Relaxed structures: LiInO2

In LiInO2, every O atom was replaced by S or Se. Each began in the structure of LiInO2, and the atoms and the lattice relaxed within its symmetry.

LiInO2 (R-3m), relaxed in HSE06 (VASP):
{"group": "R-3m", "cell": {"a": 3.175, "c": 14.97}, "sites": [["In", "3b", 0, 0, 0.5], ["Li", "3a", 0, 0, 0], ["O", "6c", 0, 0, 0.246]]}

LiInO2 (R-3m), relaxed in LAK (VASP):
{"group": "R-3m", "cell": {"a": 3.213, "c": 15.064}, "sites": [["In", "3b", 0, 0, 0.5], ["Li", "3a", 0, 0, 0], ["O", "6c", 0, 0, 0.2462]]}

LiInO2 (R-3m), relaxed in TM (VASP):
{"group": "R-3m", "cell": {"a": 3.177, "c": 14.909}, "sites": [["In", "3b", 0, 0, 0.5], ["Li", "3a", 0, 0, 0], ["O", "6c", 0, 0, 0.2486]]}

LiInO2 (R-3m), relaxed in CAM-B3LYP (VASP):
{"group": "R-3m", "cell": {"a": 3.175, "c": 14.92}, "sites": [["In", "3b", 0, 0, 0.5], ["Li", "3a", 0, 0, 0], ["O", "6c", 0, 0, 0.2456]]}

LiInS2 (R-3m), relaxed in PBEsol (VASP):
{"group": "R-3m", "cell": {"a": 3.722, "c": 18.318}, "sites": [["In", "3b", 0, 0, 0.5], ["Li", "3a", 0, 0, 0], ["S", "6c", 0, 0, 0.2486]]}

LiInS2 (R-3m), relaxed in LAK (VASP):
{"group": "R-3m", "cell": {"a": 3.793, "c": 18.677}, "sites": [["In", "3b", 0, 0, 0.5], ["Li", "3a", 0, 0, 0], ["S", "6c", 0, 0, 0.2471]]}

LiInS2 (R-3m), relaxed in TM (VASP):
{"group": "R-3m", "cell": {"a": 3.717, "c": 18.313}, "sites": [["In", "3b", 0, 0, 0.5], ["Li", "3a", 0, 0, 0], ["S", "6c", 0, 0, 0.2492]]}

LiInS2 (R-3m), relaxed in CAM-B3LYP (VASP):
{"group": "R-3m", "cell": {"a": 3.735, "c": 18.595}, "sites": [["In", "3b", 0, 0, 0.5], ["Li", "3a", 0, 0, 0], ["S", "6c", 0, 0, 0.2466]]}

LiInSe2 (R-3m), relaxed in HSE06 (VASP):
{"group": "R-3m", "cell": {"a": 3.913, "c": 19.435}, "sites": [["In", "3b", 0, 0, 0.5], ["Li", "3a", 0, 0, 0], ["Se", "6c", 0, 0, 0.2477]]}

LiInSe2 (R-3m), relaxed in LAK (VASP):
{"group": "R-3m", "cell": {"a": 3.984, "c": 19.766}, "sites": [["In", "3b", 0, 0, 0.5], ["Li", "3a", 0, 0, 0], ["Se", "6c", 0, 0, 0.2472]]}

LiInSe2 (R-3m), relaxed in TM (VASP):
{"group": "R-3m", "cell": {"a": 3.887, "c": 19.226}, "sites": [["In", "3b", 0, 0, 0.5], ["Li", "3a", 0, 0, 0], ["Se", "6c", 0, 0, 0.2495]]}

LiInSe2 (R-3m), relaxed in CAM-B3LYP (VASP):
{"group": "R-3m", "cell": {"a": 3.906, "c": 19.61}, "sites": [["In", "3b", 0, 0, 0.5], ["Li", "3a", 0, 0, 0], ["Se", "6c", 0, 0, 0.2467]]}
